Relaxed structures: Cu2ZnAl2

Films of Cu2ZnAl2 with (100) faces were cut to different thicknesses. Each has the bulk's composition, and bare surfaces. Indices refer to the conventional cell of the ordered crystal (Pmmn). On the tetragonal axes of the simpler crystal in which Al and Zn aren't told apart, (100) is of the type {100}. The in-plane lattice was held at the bulk's, and all atoms relaxed.

Cu2ZnAl2 (Pmmn), relaxed in PBEsol:
{"group": "Pmmn", "origin": 2, "cell": {"a": 4.071, "b": 4.076, "c": 8.604}, "sites": [["Al", "2b", 0.25, 0.75, 0.1771], ["Al", "2b", 0.25, 0.75, 0.5026], ["Cu", "2a", 0.25, 0.25, 0.0081], ["Cu", "2a", 0.25, 0.25, 0.3357], ["Zn", "2b", 0.25, 0.75, 0.8235]]}

Cu2ZnAl2 (Pmmn), relaxed in r2SCAN+rVV10:
{"group": "Pmmn", "origin": 2, "cell": {"a": 4.07, "b": 4.075, "c": 8.598}, "sites": [["Al", "2b", 0.25, 0.75, 0.177], ["Al", "2b", 0.25, 0.75, 0.5021], ["Cu", "2a", 0.25, 0.25, 0.008], ["Cu", "2a", 0.25, 0.25, 0.3357], ["Zn", "2b", 0.25, 0.75, 0.8237]]}

The (100) surface of Cu2ZnAl2 (Pmmn), 4.1 Å film, relaxed in r2SCAN:
10
Lattice="8.6198 0 0 0 4.0862 0 0 0 15.0355" pbc="T T F"
Al 1.487 2.043 6.419
Zn 7.042 2.043 6.386
Cu 2.823 0 6.46
Al 4.291 2.043 6.612
Cu 0.14 0 6.687
Cu 8.48 2.043 8.348
Al 4.329 0 8.423
Zn 1.578 0 8.649
Al 7.132 0 8.616
Cu 5.797 2.043 8.576

The (100) surface of Cu2ZnAl2 (Pmmn), 4.1 Å film, relaxed in PBEsol:
10
Lattice="8.6038 0 0 0 4.0759 0 0 0 15.0355" pbc="T T F"
Al 1.49 2.038 6.44
Zn 7.04 2.038 6.395
Cu 2.824 0 6.455
Al 4.296 2.038 6.6
Cu 0.129 0 6.672
Al 4.308 0 8.435
Cu 8.475 2.038 8.364
Zn 1.563 0 8.64
Al 7.114 0 8.595
Cu 5.78 2.038 8.581

The (100) surface of Cu2ZnAl2 (Pmmn), 4.1 Å film, relaxed in r2SCAN+rVV10:
10
Lattice="8.5986 0 0 0 4.075 0 0 0 15.0355" pbc="T T F"
Al 1.479 2.037 6.409
Zn 7.029 2.037 6.391
Cu 2.813 0 6.463
Al 4.283 2.037 6.609
Cu 0.133 0 6.687
Cu 8.466 2.037 8.348
Al 4.315 0 8.427
Zn 1.57 0 8.644
Al 7.12 0 8.626
Cu 5.785 2.037 8.573

The (100) surface of Cu2ZnAl2 (Pmmn), 6.1 Å film, relaxed in r2SCAN:
15
Lattice="8.6198 0 0 0 4.0862 0 0 0 17.0709" pbc="T T F"
Al 1.448 2.043 6.327
Cu 2.822 0 6.456
Zn 7.181 2.043 6.493
Cu 0.128 0 6.601
Al 4.26 2.043 6.583
Zn 1.592 0 8.535
Al 4.307 0 8.535
Al 7.093 0 8.535
Cu 5.737 2.043 8.535
Cu 8.613 2.043 8.535
Cu 0.128 0 10.47
Al 4.26 2.043 10.488
Cu 2.822 0 10.615
Zn 7.181 2.043 10.578
Al 1.448 2.043 10.744

The (100) surface of Cu2ZnAl2 (Pmmn), 6.1 Å film, relaxed in PBEsol:
15
Lattice="8.6038 0 0 0 4.0759 0 0 0 17.0709" pbc="T T F"
Al 1.45 2.038 6.349
Cu 2.821 0 6.449
Zn 7.157 2.038 6.492
Cu 0.12 0 6.609
Al 4.273 2.038 6.565
Zn 1.595 0 8.535
Al 4.282 0 8.535
Al 7.074 0 8.535
Cu 5.722 2.038 8.535
Cu 8.595 2.038 8.535
Cu 0.12 0 10.462
Al 4.273 2.038 10.506
Cu 2.821 0 10.622
Zn 7.157 2.038 10.579
Al 1.45 2.038 10.722

The (100) surface of Cu2ZnAl2 (Pmmn), 6.1 Å film, relaxed in r2SCAN+rVV10:
15
Lattice="8.5986 0 0 0 4.075 0 0 0 17.0709" pbc="T T F"
Al 1.444 2.037 6.326
Cu 2.815 0 6.458
Zn 7.16 2.037 6.497
Cu 0.125 0 6.611
Al 4.258 2.037 6.576
Zn 1.59 0 8.535
Al 4.293 0 8.535
Al 7.073 0 8.535
Cu 5.722 2.037 8.535
Cu 8.593 2.037 8.535
Cu 0.125 0 10.46
Al 4.258 2.037 10.495
Cu 2.815 0 10.613
Zn 7.16 2.037 10.574
Al 1.444 2.037 10.745

The (100) surface of Cu2ZnAl2 (Pmmn), 8.1 Å film, relaxed in r2SCAN:
20
Lattice="8.6198 0 0 0 4.0862 0 0 0 19.1064" pbc="T T F"
Al 1.433 2.043 6.408
Cu 2.796 0 6.457
Al 4.231 2.043 6.52
Zn 7.211 2.043 6.479
Cu 0.122 0 6.631
Al 7.051 0 8.442
Al 4.283 0 8.476
Cu 5.684 2.043 8.481
Zn 1.577 0 8.592
Cu 8.595 2.043 8.597
Cu 0.025 0 10.509
Zn 7.042 2.043 10.515
Cu 2.936 0 10.625
Al 4.337 2.043 10.631
Al 1.568 2.043 10.664
Cu 8.498 2.043 12.476
Zn 1.408 0 12.627
Al 4.389 0 12.586
Cu 5.824 2.043 12.649
Al 7.187 0 12.699

The (100) surface of Cu2ZnAl2 (Pmmn), 8.1 Å film, relaxed in PBEsol:
20
Lattice="8.6038 0 0 0 4.0759 0 0 0 19.1064" pbc="T T F"
Cu 2.799 0 6.449
Al 1.436 2.038 6.433
Al 4.247 2.038 6.502
Zn 7.186 2.038 6.48
Cu 0.112 0 6.635
Al 4.263 0 8.477
Al 7.037 0 8.457
Cu 5.673 2.038 8.489
Zn 1.576 0 8.586
Cu 8.576 2.038 8.602
Cu 0.028 0 10.505
Zn 7.028 2.038 10.52
Cu 2.931 0 10.618
Al 1.567 2.038 10.649
Al 4.341 2.038 10.629
Cu 8.491 2.038 12.472
Zn 1.418 0 12.627
Al 4.356 0 12.604
Al 7.168 0 12.674
Cu 5.805 2.038 12.657

The (100) surface of Cu2ZnAl2 (Pmmn), 8.1 Å film, relaxed in r2SCAN+rVV10:
20
Lattice="8.5986 0 0 0 4.075 0 0 0 19.1064" pbc="T T F"
Al 1.429 2.037 6.412
Cu 2.79 0 6.463
Al 4.232 2.037 6.515
Zn 7.183 2.037 6.483
Cu 0.116 0 6.641
Al 4.269 0 8.477
Al 7.033 0 8.456
Cu 5.671 2.037 8.488
Zn 1.57 0 8.593
Cu 8.571 2.037 8.594
Cu 0.027 0 10.513
Zn 7.028 2.037 10.514
Cu 2.928 0 10.619
Al 4.33 2.037 10.629
Al 1.565 2.037 10.65
Cu 8.483 2.037 12.466
Zn 1.415 0 12.623
Al 4.367 0 12.591
Cu 5.809 2.037 12.644
Al 7.17 0 12.695
